Crystal record: Al8PAs5Sb2 (R3m)

The starting structure is that of AlAs (F-43m), with 1/4 of the As replaced by Sb and 1/8 of the As replaced by P in one ordered arrangement.

Our DFT code relaxed the cell in r2SCAN, with our DFT code's soft PAW datasets, plane waves to 500 eV, Gaussian smearing of 0.02 eV. That geometry also served for the hybrid HSE06 (our DFT code).

Computing times, on virtual CPUs of a shared AMD EPYC server
Method | k-points | One run
r2SCAN (our DFT code) | 7×7×7 | 2.3 min on 2 CPUs
SCAN (VASP) | 7×7×7 | not given
mBEEF (VASP) | 7×7×7 | not given
HSE12+SOC (our DFT code) | 4×4×4 | 4.1 min on 16 CPUs
HSE06 (our DFT code) | 4×4×4 | 3 min on 4 CPUs
One run is the wall time to compute the 16-atom cell from scratch, at fixed geometry with those k-points, plus any analysis of its bands, orbitals and charges, which differs between methods. Semilocal runs correct the energies, forces and stresses of HSE06 (our DFT code) for a coarse k-mesh, and a single run's time leaves them out.

Spin-orbit coupling is left out of the properties listed below, though the crystal holds Sb. The formation energy's elemental references include orthorhombic P. For the thermal conductivity, force constants were fitted to randomly displaced supercells, with k-meshes of their own, for the phonons' Boltzmann equation with three-phonon, four-phonon and isotope scattering. The crystal is perfect, ordered and at its 0 K volume, and conduction and scattering by electrons are left out. With r2SCAN or PBEsol, half of about 90 measured crystals came within a fifth and nine in ten within a factor of 2, not counting the softest and most anharmonic, for which no value is given. A random alloy can conduct several times less than an ordered one, and tens of times less if its masses differ widely. A learned potential lacks long-range dipole forces, and is typically 10 to 25% from DFT. The HSE06 k-mesh is coarse, which can put its gap about 0.1 eV off.

Property | Method and value
Band gap (eV) | r2SCAN gives 0.79, HSE06 gives 1.08
Formation energy (eV/atom) | r2SCAN gives −0.515
Volume per atom (Å³) | r2SCAN gives 24.13
Mean lattice thermal conductivity at 300 K (W/(m K)) | r2SCAN gives 35.6

In r2SCAN the gap is indirect; the valence edge is mainly Sb p. The machine-learned potential PET-OMAD-S+D3(BJ) disagrees on the formation energy, giving −0.265 eV/atom. PBEsol in our DFT code disagrees on the band gap, giving 0.39 eV.

At 0 K, r2SCAN finds no imaginary vibration at the zone centre.

data_Al8PAs5Sb2
_symmetry_space_group_name_H-M 'R3m'
_symmetry_Int_Tables_number 160
_cell_length_a 4.083
_cell_length_b 4.083
_cell_length_c 80.212
_cell_angle_alpha 90
_cell_angle_beta 90
_cell_angle_gamma 120
loop_
_atom_site_label
_atom_site_fract_x
_atom_site_fract_y
_atom_site_fract_z
Al1 0 0 0.0036
Al2 0 0 0.3775
Al3 0 0 0.7513
Al4 0 0 0.1252
Al5 0 0 0.497
Al6 0 0 0.8708
Al7 0 0 0.2503
Al8 0 0 0.6241
P1 0 0 0.4673
As1 0 0 0.3468
As2 0 0 0.7206
As3 0 0 0.0945
As4 0 0 0.8401
As5 0 0 0.5934
Sb1 0 0 0.2172
Sb2 0 0 0.9705